Monoclinic Cs4SnGeI11Cl from first principles

This crystal was built from Cs4TiGeCl12 (R-3m; itself made from Cs2GeCl6 by substitution) by replacing Ti by Sn, then replacing 91.7% of the Cl by I in an ordered pattern.

r2SCAN: meta-GGA DFT, gave the structure
PBEsol: plane-wave DFT, relaxed for itself
PET-OMAD-S: machine-learned potential, relaxed for itself

Computing times, on virtual CPUs of a shared Intel Xeon (Granite Rapids) server
Method | k-points | One run
r2SCAN | 3×3×3 | 4.3 min on 6 CPUs
PBEsol | 3×3×3 | 5.9 min on 2 CPUs
r2SCAN+D3(BJ)-ATM | 3×3×3 | 62 s on 4 CPUs
PET-OMAD-S | n/a | under 1 s on 1 CPU
One run is the wall time to compute the 18-atom cell from scratch, at fixed geometry with those k-points, plus any analysis of its bands, orbitals and charges, which differs between methods.

Spin-orbit coupling is left out of the properties listed below, though the crystal holds I. The formation energy's elemental references include the I2 molecule.

Method | Band gap (eV) | Formation energy (eV/atom) | Volume per atom (Å³)
r2SCAN | 0.24 | −1.202 | 44.40
PBEsol | 0.00 | −1.111 | 41.22
PET-OMAD-S | n/a | −1.057 | 40.89

The r2SCAN gap is so narrow that the bands may be crossed or inverted.

At 0 K, PET-OMAD-S finds a vibration that is very soft or unstable. Its r2SCAN energy of mixing from Cs4SnGeCl12 and Cs4SnGeI12 in the R-3m structure is +6 meV/atom.

data_Cs4SnGeI11Cl
_symmetry_space_group_name_H-M 'Cm'
_symmetry_Int_Tables_number 8
_cell_length_a 14.336
_cell_length_b 8.295
_cell_length_c 14.241
_cell_angle_alpha 90
_cell_angle_beta 109.29
_cell_angle_gamma 90
loop_
_atom_site_label
_atom_site_fract_x
_atom_site_fract_y
_atom_site_fract_z
I1 0.1214 0.2544 0.6239
I2 0.1144 0 0.8806
I3 0.3748 0 0.6211
I4 0.3784 0.265 0.8868
I5 0.1177 0.2363 0.1202
I6 0.6248 0 0.3772
Cl1 0.9021 0 0.108
I7 0.3779 0.246 0.3738
Sn1 0.4999 0 0.499
Ge1 0.9975 0 0.0043
Cs1 0.8743 0 0.6273
Cs2 0.625 0 0.8794
Cs3 0.3743 0 0.1235
Cs4 0.1218 0 0.3702